Relaxed structures: BaSr2Ti3O9

In BaSr2Ti3O9, a fraction x of the Ti atoms was replaced by Sn. Every composition used one cell of 15 atoms with 3 of these sites, and the atoms and the lattice relaxed.

BaSr2Ti3O9 (P-3m1), relaxed in PBEsol (CP2K):
{"group": "P-3m1", "cell": {"a": 5.572, "c": 6.817}, "sites": [["Ba", "1a", 0, 0, 0], ["O", "3e", 0, 0.5, 0], ["O", "6i", 0.1682, 0.3363, 0.3368], ["Sr", "2d", "1/3", "2/3", 0.6646], ["Ti", "1b", 0, 0, 0.5], ["Ti", "2d", "1/3", "2/3", 0.168]]}

BaSr2Ti2SnO9 (P3m1), relaxed in r2SCAN (VASP):
{"group": "P3m1", "cell": {"a": 5.642, "c": 6.922}, "sites": [["Ba", "1a", 0, 0, 0.9975], ["O", "3d", 0.1646, 0.3292, 0.3424], ["O", "3d", 0.3361, 0.168, 0.6633], ["O", "3d", 0.5034, 0.0069, 0.9931], ["Sn", "1b", "1/3", "2/3", 0.1668], ["Sr", "1b", "1/3", "2/3", 0.6644], ["Sr", "1c", "2/3", "1/3", 0.3426], ["Ti", "1a", 0, 0, 0.5034], ["Ti", "1c", "2/3", "1/3", 0.8289]]}

BaSr2Ti2SnO9 (P3m1), relaxed in PBEsol (CP2K):
{"group": "P3m1", "cell": {"a": 5.659, "c": 6.948}, "sites": [["Ba", "1a", 0, 0, 0.9971], ["O", "3d", 0.1635, 0.327, 0.3443], ["O", "3d", 0.3361, 0.1681, 0.6631], ["O", "3d", 0.5045, 0.0089, 0.9905], ["Sn", "1b", "1/3", "2/3", 0.1668], ["Sr", "1b", "1/3", "2/3", 0.6643], ["Sr", "1c", "2/3", "1/3", 0.3452], ["Ti", "1a", 0, 0, 0.5051], ["Ti", "1c", "2/3", "1/3", 0.8277]]}

BaSr2Sn3O9 (P-3m1), unstable to distortion according to a learned potential, relaxed in PBE (VASP):
{"group": "P-3m1", "cell": {"a": 5.848, "c": 7.158}, "sites": [["Ba", "1a", 0, 0, 0], ["O", "3e", 0, 0.5, 0], ["O", "6i", 0.1689, 0.3377, 0.3379], ["Sn", "1b", 0, 0, 0.5], ["Sn", "2d", "1/3", "2/3", 0.1663], ["Sr", "2d", "1/3", "2/3", 0.6588]]}

BaSr2Sn3O9 (P-3m1), unstable to distortion according to a learned potential, relaxed in PBEsol (CP2K):
{"group": "P-3m1", "cell": {"a": 5.857, "c": 7.168}, "sites": [["Ba", "1a", 0, 0, 0], ["O", "3e", 0, 0.5, 0], ["O", "6i", 0.1693, 0.3386, 0.3389], ["Sn", "1b", 0, 0, 0.5], ["Sn", "2d", "1/3", "2/3", 0.1662], ["Sr", "2d", "1/3", "2/3", 0.6574]]}
